Relaxed structures: PdPbF6

In PdPbF6, every Pb atom was replaced by Ge or Sn. Each began in the structure of PdPbF6, and the atoms and the lattice relaxed within its symmetry.

PdPbF6 (R-3m), relaxed in N12 (VASP):
{"group": "R-3m", "cell": {"a": 7.282, "c": 6.969}, "sites": [["F", "18h", 0.0973, 0.5487, 0.338], ["Pb", "3a", 0, 0, 0], ["Pd", "3b", 0, 0, 0.5]]}

PdPbF6 (R-3m), relaxed in vdW-DF3-opt2 (Quantum ESPRESSO):
{"group": "R-3m", "cell": {"a": 7.299, "c": 7.027}, "sites": [["F", "18h", 0.0949, 0.5474, 0.3399], ["Pb", "3a", 0, 0, 0], ["Pd", "3b", 0, 0, 0.5]]}

PdPbF6 (R-3m), relaxed in r2SCANh (VASP):
{"group": "R-3m", "cell": {"a": 7.253, "c": 6.988}, "sites": [["F", "18h", 0.0957, 0.5479, 0.3369], ["Pb", "3a", 0, 0, 0], ["Pd", "3b", 0, 0, 0.5]]}

PdPbF6 (R-3m), relaxed in vdW-DF-C09 (SIESTA):
{"group": "R-3m", "cell": {"a": 7.262, "c": 6.958}, "sites": [["F", "18h", 0.0954, 0.5477, 0.341], ["Pb", "3a", 0, 0, 0], ["Pd", "3b", 0, 0, 0.5]]}

PdGeF6 (R-3m), unstable to distortion according to a learned potential, relaxed in HSE06 (VASP):
{"group": "R-3m", "cell": {"a": 8.648, "c": 6.058}, "sites": [["F", "18h", 0.0978, 0.1956, 0.7017], ["Ge", "3a", 0, 0, 0], ["Pd", "3b", 0, 0, 0.5]]}

PdSnF6 (R-3m), unstable to distortion according to a learned potential, relaxed in N12 (VASP):
{"group": "R-3m", "cell": {"a": 7.189, "c": 6.929}, "sites": [["F", "18h", 0.0946, 0.5473, 0.3397], ["Pd", "3b", 0, 0, 0.5], ["Sn", "3a", 0, 0, 0]]}

PdSnF6 (R-3m), unstable to distortion according to a learned potential, relaxed in vdW-DF3-opt2 (Quantum ESPRESSO):
{"group": "R-3m", "cell": {"a": 7.218, "c": 7.0}, "sites": [["F", "18h", 0.0925, 0.5463, 0.3412], ["Pd", "3b", 0, 0, 0.5], ["Sn", "3a", 0, 0, 0]]}

PdSnF6 (R-3m), unstable to distortion according to a learned potential, relaxed in r2SCAN (VASP):
{"group": "R-3m", "cell": {"a": 7.182, "c": 6.965}, "sites": [["F", "18h", 0.0926, 0.5463, 0.3393], ["Pd", "3b", 0, 0, 0.5], ["Sn", "3a", 0, 0, 0]]}

PdSnF6 (R-3m), unstable to distortion according to a learned potential, relaxed in r2SCANh (VASP):
{"group": "R-3m", "cell": {"a": 7.173, "c": 6.961}, "sites": [["F", "18h", 0.0932, 0.5466, 0.338], ["Pd", "3b", 0, 0, 0.5], ["Sn", "3a", 0, 0, 0]]}

PdSnF6 (R-3m), unstable to distortion according to a learned potential, relaxed in vdW-DF-C09 (SIESTA):
{"group": "R-3m", "cell": {"a": 7.177, "c": 6.926}, "sites": [["F", "18h", 0.093, 0.5465, 0.3425], ["Pd", "3b", 0, 0, 0.5], ["Sn", "3a", 0, 0, 0]]}

PdSnF6 (R-3m), held on the lattice of PdPbF6, relaxed in PBEsol (VASP):
{"group": "R-3m", "cell": {"a": 7.275, "c": 6.94}, "sites": [["F", "18h", 0.0967, 0.5484, 0.3412], ["Pd", "3b", 0, 0, 0.5], ["Sn", "3a", 0, 0, 0]]}

PdSnF6 (R-3m), held on the lattice of PdPbF6, relaxed in r2SCAN (VASP):
{"group": "R-3m", "cell": {"a": 7.271, "c": 6.991}, "sites": [["F", "18h", 0.0951, 0.5475, 0.339], ["Pd", "3b", 0, 0, 0.5], ["Sn", "3a", 0, 0, 0]]}

PdSnF6 (R-3m), held on the lattice of PdPbF6, relaxed in HSE06 (VASP):
{"group": "R-3m", "cell": {"a": 7.346, "c": 7.028}, "sites": [["F", "18h", 0.0991, 0.5495, 0.3361], ["Pd", "3b", 0, 0, 0.5], ["Sn", "3a", 0, 0, 0]]}

PdSnF6 (R-3m), held on the lattice of PdPbF6, relaxed in r2SCANh (VASP):
{"group": "R-3m", "cell": {"a": 7.253, "c": 6.989}, "sites": [["F", "18h", 0.0953, 0.5477, 0.3375], ["Pd", "3b", 0, 0, 0.5], ["Sn", "3a", 0, 0, 0]]}

PdSnF6 (R-3m), held on the lattice of PdPbF6, relaxed in vdW-DF-C09 (SIESTA):
{"group": "R-3m", "cell": {"a": 7.262, "c": 6.959}, "sites": [["F", "18h", 0.0953, 0.5477, 0.3421], ["Pd", "3b", 0, 0, 0.5], ["Sn", "3a", 0, 0, 0]]}
